Relaxed structures: GeSi5N8

The amount of C in GeSi5N8 was varied, by putting it in place of one N atom (site 2 of 8) in cells of 28 and 14 atoms. In each cell the atoms and the lattice relaxed.

C substituting for N (site 2 of 8) in GeSi5N8 (Pm), 6.25% C, spin-polarized, relaxed in PBEsol (Quantum ESPRESSO):
28
Lattice="0 -5.8674 0 7.7737 0 0.0096 -3.8785 2.9337 6.71" pbc="T T T"
N 5.318 -2.927 0.198
N 5.318 -0.007 0.198
Si 5.32 -4.401 1.137
Si 5.267 -1.467 1.155
Si 2.243 -4.401 1.509
Si 2.292 -1.467 1.538
N 1.464 -2.918 1.985
N 1.464 -0.016 1.985
N -1.035 -4.401 2.105
N -1.132 -1.467 2.185
C 3.895 -4.401 2.252
N 3.896 -1.467 2.251
Ge -0.216 -2.927 2.724
Ge -0.216 -0.007 2.724
Si 4.113 -1.467 4.009
Si 4.1 1.467 4.059
N 0.014 -2.933 4.543
N 4.937 -2.929 4.535
N 0.014 -0.001 4.543
N 4.937 -0.005 4.535
N 2.492 -1.467 4.708
N 2.487 1.467 4.756
Si 1.636 -2.935 5.176
Si 1.636 0.001 5.176
Si -1.409 -2.932 5.549
Si -1.409 -0.002 5.549
N -1.472 -1.467 6.482
N -1.421 1.467 6.507

C substituting for N (site 2 of 8) in GeSi5N8 (Pm), 12.5% C, relaxed in PBEsol (Quantum ESPRESSO):
14
Lattice="0 2.9124 0 -3.9146 0 6.7881 3.9221 0 6.7925" pbc="T T T"
N -1.096 1.456 2.191
Ge -0.217 0 2.772
N 0.014 0 4.598
N 2.498 1.456 4.782
Si 1.643 0 5.235
Si -1.417 0 5.606
N -1.453 1.456 6.558
N 1.49 0 6.969
Si 1.454 1.456 7.934
Si -1.658 1.456 8.296
N -2.482 0 8.755
C 0.006 1.456 9.061
Si 0.215 1.456 10.897
N 1.056 0 11.409
